TiHfCN (Cm)

The starting structure is that of HfN (Fm-3m), with 1/2 of the N replaced by C and 1/2 of the Hf replaced by Ti in one ordered arrangement.

Method
The geometry is from PBEsol (VASP, 520 eV cutoff) under symmetry constraints. Values from the machine-learned potential PET-OMAD-S follow a separate relaxation.

Computing times, on virtual CPUs of a shared server
Method | k-points | One run
PBEsol (VASP) | 11×6×11 | 3.1 min on 12 CPUs
r2SCAN (VASP) | 11×6×11 | 4.7 min on 16 CPUs
PET-OMAD-S | n/a | under 1 s on 1 CPU
One run is the wall time to compute the 12-atom cell from scratch, at fixed geometry with those k-points, plus any analysis of its bands, orbitals and charges, which differs between methods.

The density of states is a broadened average over interpolated bands, and can be 20% or more from the value at the Fermi level itself. The formation energy's elemental references include diamond-cubic C. The k-mesh alone can make changes of about 3% in the density of states, so its trend here is hardly resolved.

Structure
The crystal is monoclinic (Cm). Its primitive cell in fractional coordinates:
a, b, c = 3.116, 6.224, 7.01 Å; α, β, γ = 102.85°, 102.84°, 90°
C 0.8323 0.9084 0.6647
C 0.497 0.7383 0.9941
C 0.5044 0.263 0.0088
N 0.1677 0.0897 0.3354
N 0.1667 0.5743 0.3334
N 0.8321 0.4237 0.6642
Ti 0.3357 0.667 0.6715
Ti 0.9994 0.5001 0.9987
Ti 0.6637 0.3388 0.3275
Hf 0.001 0.0006 0.0021
Hf 0.6662 0.8239 0.3323
Hf 0.3337 0.1722 0.6674

Properties
Property | Method and value
Formation energy (eV/atom) | PBEsol gives −1.474, PET-OMAD-S gives −1.481
Volume per atom (Å³) | PBEsol gives 10.75, PET-OMAD-S gives 10.75
Bulk modulus (GPa) | PET-OMAD-S gives 245
Density of states within 0.4 eV of E_F (states/eV per atom) | PBEsol gives 0.28

It has no band gap in PBEsol, and the states at the Fermi level are mainly Ti d and Hf d.

Stability
At 0 K, PET-OMAD-S finds no imaginary vibration in a supercell of 24 atoms.